Relaxed structures: Li8SeS3

One point defect at a time was put into Li8SeS3: Li-on-Se antisite; S vacancy. The perfect cell has 48 atoms. Its lattice was held, and the atoms relaxed.

A neutral Li-on-Se antisite in Li8SeS3 (Pm-3m), 48-atom cell, spin-polarized, relaxed in PBE (Quantum ESPRESSO):
{"group": "Im-3m", "cell": {"a": 11.563}, "sites": [["Li", "2a", 0, 0, 0], ["Li", "16f", 0.1342, 0.1342, 0.1342], ["Li", "48k", 0.1263, 0.3734, 0.3734], ["S", "24h", 0, 0.2511, 0.2511], ["Se", "6b", 0, 0, 0.5]]}

A neutral S vacancy in Li8SeS3 (Pm-3m), 48-atom cell, relaxed in PBE (Quantum ESPRESSO):
{"group": "I4/mmm", "cell": {"a": 11.563, "c": 11.563}, "sites": [["Li", "16m", 0.1229, 0.1229, 0.3728], ["Li", "16m", 0.1234, 0.1234, 0.1286], ["Li", "32o", 0.1226, 0.3769, 0.1271], ["S", "2b", 0, 0, 0.5], ["S", "4c", 0, 0.5, 0], ["S", "16n", 0, 0.25, 0.25], ["Se", "8h", 0.2492, 0.2492, 0]]}
